Relaxed structures: Pd4BiSe

In Pd4BiSe, one Pd atom in 16 (next to 1 Bi, 7 Pd and 3 Se) was replaced by Mn, Ag or Pt. All runs used one cell of 24 atoms, in which the atoms and the lattice relaxed.

Pd4BiSe (C2/m), relaxed in r2SCAN:
{"group": "C2/m", "cell": {"a": 7.391, "b": 16.067, "c": 4.62, "beta": 128.68}, "sites": [["Bi", "4i", 0.2309, 0.5, 0.4809], ["Pd", "8j", 0.142, 0.3295, 0.3919], ["Pd", "8j", 0.1442, 0.0948, 0.8942], ["Se", "4e", 0.25, 0.25, 0]]}

Pd4BiSe (C2/m), relaxed in PBEsol:
{"group": "C2/m", "cell": {"a": 7.182, "b": 16.177, "c": 4.632, "beta": 130.15}, "sites": [["Bi", "4i", 0.2231, 0.5, 0.4731], ["Pd", "8j", 0.1498, 0.3295, 0.3997], ["Pd", "8j", 0.15, 0.0954, 0.9], ["Se", "4e", 0.25, 0.25, 0]]}

Mn substituting for Pd (next to 1 Bi, 7 Pd and 3 Se) in Pd4BiSe (C2/m), 1 in 16, spin-polarized, relaxed in r2SCAN:
24
Lattice="4.6509 -0.0157 -5.7187 4.6496 -0.0208 5.7173 -2.2933 -8.0853 -2.8547" pbc="T T T"
Pd 2.332 -6.831 -6.345
Pd 4.698 -5.584 -5.201
Pd 4.663 -2.631 -5.212
Pd 2.347 -5.52 -3.54
Pd 2.377 -2.551 -3.51
Se 2.437 -0.113 -2.85
Se 2.33 -7.943 -2.757
Bi 0.005 -4.059 -2.845
Bi 4.681 -4.076 -2.82
Se 6.838 -0.027 -2.828
Pd 0.097 -6.717 -2.164
Pd 4.564 -6.766 -2.14
Pd 4.656 -1.38 -2.132
Pd 7.053 -1.254 -0.588
Pd 2.311 -1.207 -0.513
Mn 2.32 -6.952 -0.37
Bi 6.95 -4.049 -0.209
Bi 2.389 -3.986 -0.14
Se 0.009 -0.069 -0.04
Pd 4.629 -5.644 0.542
Pd 4.685 -2.44 0.599
Pd 2.329 -5.696 2.223
Pd 2.321 -2.516 2.251
Pd 4.71 -1.345 3.452

Mn substituting for Pd (next to 1 Bi, 7 Pd and 3 Se) in Pd4BiSe (C2/m), 1 in 16, spin-polarized, relaxed in PBEsol:
24
Lattice="4.6459 -0.0028 -5.451 4.6451 -0.0305 5.4502 -2.2939 -8.106 -2.7054" pbc="T T T"
Pd 2.327 -6.818 -5.986
Se 4.641 -8.102 -5.413
Pd 4.679 -5.612 -4.926
Pd 4.655 -2.585 -4.939
Pd 2.335 -5.558 -3.239
Pd 2.354 -2.538 -3.249
Se 2.38 -0.046 -2.735
Se 2.339 -8.039 -2.649
Bi -0.015 -4.052 -2.599
Bi 4.688 -4.072 -2.584
Pd 0.051 -6.789 -2.14
Pd 4.597 -6.815 -2.128
Pd 4.664 -1.323 -2.129
Mn 2.319 -6.895 -0.462
Pd 2.31 -1.271 -0.517
Pd 7.03 -1.297 -0.536
Bi 6.958 -4.072 -0.153
Bi 2.359 -4.03 -0.15
Se 0.024 -0.062 -0.009
Pd 4.625 -5.669 0.533
Pd 4.672 -2.492 0.54
Pd 2.326 -5.723 2.146
Pd 2.327 -2.509 2.191
Pd 4.674 -1.273 3.208

Ag substituting for Pd (next to 1 Bi, 7 Pd and 3 Se) in Pd4BiSe (C2/m), 1 in 16, relaxed in r2SCAN:
24
Lattice="4.6622 -0.059 -5.7372 4.6749 0.025 5.7483 -2.3079 -8.0941 -2.9391" pbc="T T T"
Pd 2.322 -6.857 -6.471
Pd 4.658 -5.626 -5.221
Pd 4.676 -2.626 -5.206
Pd 2.345 -5.583 -3.599
Pd 2.377 -2.585 -3.556
Se 2.334 -8.04 -2.933
Bi 0.027 -4.074 -2.861
Se 2.457 -0.143 -2.867
Se 6.774 -0.063 -2.875
Bi 4.675 -4.119 -2.833
Pd 4.6 -6.838 -2.273
Pd 0.106 -6.733 -2.229
Pd 4.648 -1.374 -2.182
Pd 7.066 -1.288 -0.642
Ag 2.348 -6.819 -0.452
Pd 2.33 -1.175 -0.487
Bi 7.005 -4.052 -0.225
Bi 2.381 -3.94 -0.112
Pd 4.701 -5.592 0.516
Pd 4.704 -2.446 0.604
Pd 2.356 -5.6 2.23
Pd 2.347 -2.501 2.298
Pd 4.787 -1.349 3.51
Se 4.636 -0.02 5.672

Ag substituting for Pd (next to 1 Bi, 7 Pd and 3 Se) in Pd4BiSe (C2/m), 1 in 16, relaxed in PBEsol:
24
Lattice="4.6582 -0.0496 -5.4682 4.6593 0.0444 5.4691 -2.3252 -8.1676 -2.803" pbc="T T T"
Pd 2.326 -6.894 -6.107
Pd 4.648 -5.681 -4.998
Pd 4.659 -2.566 -4.927
Pd 2.33 -5.666 -3.365
Pd 2.337 -2.579 -3.28
Se 2.331 -8.169 -2.835
Se 2.451 -0.084 -2.752
Se 6.844 -0.072 -2.755
Bi 0.02 -4.119 -2.627
Bi 4.645 -4.147 -2.625
Pd 4.63 -6.893 -2.257
Pd 0.035 -6.849 -2.236
Pd 4.652 -1.346 -2.189
Ag 2.334 -6.801 -0.526
Pd 7.015 -1.293 -0.546
Pd 2.311 -1.236 -0.512
Bi 6.991 -4.052 -0.201
Bi 2.338 -3.966 -0.142
Pd 4.674 -5.622 0.465
Pd 4.668 -2.479 0.556
Pd 2.335 -5.622 2.133
Pd 2.333 -2.539 2.24
Pd 4.679 -1.266 3.26
Se 4.646 0.036 5.407

Pt substituting for Pd (next to 1 Bi, 7 Pd and 3 Se) in Pd4BiSe (C2/m), 1 in 16, relaxed in r2SCAN:
24
Lattice="4.6107 0.0122 -5.7791 4.6106 -0.0166 5.7791 -2.3016 -8.0427 -2.8678" pbc="T T T"
Se 2.304 -8.004 -8.58
Pd 2.308 -6.83 -6.289
Pd 4.611 -5.509 -5.204
Pd 4.609 -2.47 -5.179
Pd 2.308 -5.562 -3.517
Pd 2.301 -2.508 -3.515
Se 2.268 -0.016 -2.859
Bi -0.019 -4.015 -2.837
Bi 4.633 -4.029 -2.834
Pd -0.021 -6.692 -2.182
Pd 4.631 -6.714 -2.182
Pd 4.606 -1.35 -2.221
Pt 2.303 -6.817 -0.572
Pd 2.315 -1.204 -0.556
Pd 6.911 -1.236 -0.577
Bi 2.305 -4.013 -0.188
Bi 6.918 -4.033 -0.145
Se 4.626 -0.004 0.02
Pd 4.613 -5.551 0.587
Pd 4.615 -2.523 0.568
Pd 2.304 -5.589 2.205
Pd 2.312 -2.483 2.241
Se 2.351 -0.01 2.912
Pd 4.618 -1.346 3.58

Pt substituting for Pd (next to 1 Bi, 7 Pd and 3 Se) in Pd4BiSe (C2/m), 1 in 16, relaxed in PBEsol:
24
Lattice="4.6292 0.0036 -5.4876 4.6305 -0.01 5.4887 -2.3097 -8.1037 -2.7344" pbc="T T T"
Pd 2.316 -6.825 -6.007
Se 4.625 -0.007 -5.452
Pd 4.629 -5.581 -4.943
Pd 4.629 -2.503 -4.941
Pd 2.317 -5.601 -3.285
Pd 2.316 -2.524 -3.277
Bi 4.655 -4.057 -2.606
Bi -0.021 -4.047 -2.607
Pd -0.008 -6.79 -2.169
Pd 4.638 -6.808 -2.172
Pd 4.63 -1.31 -2.197
Pt 2.313 -6.825 -0.54
Pd 2.324 -1.258 -0.53
Pd 6.943 -1.288 -0.542
Bi 2.322 -4.037 -0.177
Bi 6.942 -4.062 -0.139
Se 0.027 -8.096 0.019
Se 4.641 -0.009 -0.001
Pd 4.635 -2.512 0.544
Pd 4.632 -5.611 0.552
Pd 2.315 -5.644 2.158
Pd 2.319 -2.494 2.184
Se 6.933 -0.018 2.751
Pd 4.638 -1.309 3.31
